Relaxed structures: GeTe

In GeTe, every Te atom was replaced by S or Se. Each began in the structure of GeTe, and the atoms and the lattice relaxed within its symmetry.

GeTe (Fm-3m), relaxed in SG4 (VASP):
{"group": "Fm-3m", "cell": {"a": 5.869}, "sites": [["Ge", "4a", 0, 0, 0], ["Te", "4b", 0, 0, 0.5]]}

GeTe (Fm-3m), relaxed in PBEsol+SOC (VASP):
{"group": "Fm-3m", "cell": {"a": 5.916}, "sites": [["Ge", "4a", 0, 0, 0], ["Te", "4b", 0, 0, 0.5]]}

GeTe (Fm-3m), relaxed in PBEsol0 (VASP):
{"group": "Fm-3m", "cell": {"a": 5.896}, "sites": [["Ge", "4a", 0, 0, 0], ["Te", "4b", 0, 0, 0.5]]}

GeS (Fm-3m), unstable to distortion according to a learned potential, relaxed in SG4 (VASP):
{"group": "Fm-3m", "cell": {"a": 5.306}, "sites": [["Ge", "4a", 0, 0, 0], ["S", "4b", 0, 0, 0.5]]}

GeS (Fm-3m), unstable to distortion according to a learned potential, relaxed in PBEsol+SOC (VASP):
{"group": "Fm-3m", "cell": {"a": 5.344}, "sites": [["Ge", "4a", 0, 0, 0], ["S", "4b", 0, 0, 0.5]]}

GeS (Fm-3m), unstable to distortion according to a learned potential, relaxed in LAK (VASP):
{"group": "Fm-3m", "cell": {"a": 5.52}, "sites": [["Ge", "4a", 0, 0, 0], ["S", "4b", 0, 0, 0.5]]}

GeS (Fm-3m), unstable to distortion according to a learned potential, relaxed in HSE06 (our DFT code):
{"group": "Fm-3m", "cell": {"a": 5.382}, "sites": [["Ge", "4a", 0, 0, 0], ["S", "4b", 0, 0, 0.5]]}

GeS (Fm-3m), unstable to distortion according to a learned potential, relaxed in PBEsol0 (VASP):
{"group": "Fm-3m", "cell": {"a": 5.311}, "sites": [["Ge", "4a", 0, 0, 0], ["S", "4b", 0, 0, 0.5]]}

GeSe (Fm-3m), unstable to distortion according to a learned potential, relaxed in SG4 (VASP):
{"group": "Fm-3m", "cell": {"a": 5.53}, "sites": [["Ge", "4a", 0, 0, 0], ["Se", "4b", 0, 0, 0.5]]}

GeSe (Fm-3m), unstable to distortion according to a learned potential, relaxed in LAK (VASP):
{"group": "Fm-3m", "cell": {"a": 5.753}, "sites": [["Ge", "4a", 0, 0, 0], ["Se", "4b", 0, 0, 0.5]]}

GeSe (Fm-3m), unstable to distortion according to a learned potential, relaxed in HSE06 (our DFT code):
{"group": "Fm-3m", "cell": {"a": 5.63}, "sites": [["Ge", "4a", 0, 0, 0], ["Se", "4b", 0, 0, 0.5]]}

GeSe (Fm-3m), unstable to distortion according to a learned potential, relaxed in PBEsol0 (VASP):
{"group": "Fm-3m", "cell": {"a": 5.529}, "sites": [["Ge", "4a", 0, 0, 0], ["Se", "4b", 0, 0, 0.5]]}
